Computed properties of BaLu2Se3 (P-3m1)

This crystal was modelled from BaLa2Se3 (P-3m1) by replacing La by Lu.

Method
Our DFT code relaxed the cell in PBEsol, with our DFT code's soft PAW datasets, plane waves to 420 eV, Gaussian smearing of 0.1 eV. A copy was also relaxed with the hybrid HSE06 (our DFT code), the machine-learned potential MACE-MPA-0 and r2SCAN (our DFT code).

Computing times, on virtual CPUs of a shared AMD EPYC server
Method | k-points | One run
PBEsol (our DFT code) | 11×11×4 | 17 s on 1 CPU
r2SCAN (our DFT code) | 11×11×4 | 51 s on 1 CPU
OFR2 (VASP) | 11×11×4 | not given
HSE06 (our DFT code) | 9×9×3 | 69 s on 12 CPUs
MACE-MPA-0 | n/a | under 1 s on 1 CPU
One run is the wall time to compute the 6-atom cell from scratch, at fixed geometry with those k-points, plus any analysis of its bands, orbitals and charges, which differs between methods.

HSE06 tends to make a metal's bands too wide and its moments too large, so a GGA is often nearer to measurement. The density of states is a broadened average over interpolated bands, and can be 20% or more from the value at the Fermi level itself.

Properties
Property | Method and value
Formation energy (eV/atom) | PBEsol gives −1.777, HSE06 gives −1.908, MACE-MPA-0 gives −1.751, r2SCAN gives −1.972
Volume per atom (Å³) | PBEsol gives 24.90, HSE06 gives 25.92, MACE-MPA-0 gives 26.61, r2SCAN gives 25.84
Bulk modulus (GPa) | PBEsol gives 68, MACE-MPA-0 gives 62, r2SCAN gives 67
Density of states at E_F (states/eV per atom) | PBEsol gives 0.42, HSE06 gives 0.36, r2SCAN gives 0.42
Shear modulus (GPa) | PBEsol gives 36, MACE-MPA-0 gives 32, r2SCAN gives 36
Debye temperature from elasticity (K) | PBEsol gives 239, MACE-MPA-0 gives 229, r2SCAN gives 242

It has no band gap in PBEsol, and the states at the Fermi level are mainly Lu d. It has none in HSE06 either.

Stability
At 0 K, PBEsol finds no imaginary vibration at the zone centre.

Structure
The crystal is trigonal (P-3m1). Its primitive cell in fractional coordinates:
a, b, c = 4.058, 4.058, 10.474 Å; α, β, γ = 90°, 90°, 120°
Se 0 0 0.5
Se 0.3333 0.6667 0.7937
Se 0.6667 0.3333 0.2063
Ba 0 0 0
Lu 0.3333 0.6667 0.3508
Lu 0.6667 0.3333 0.6492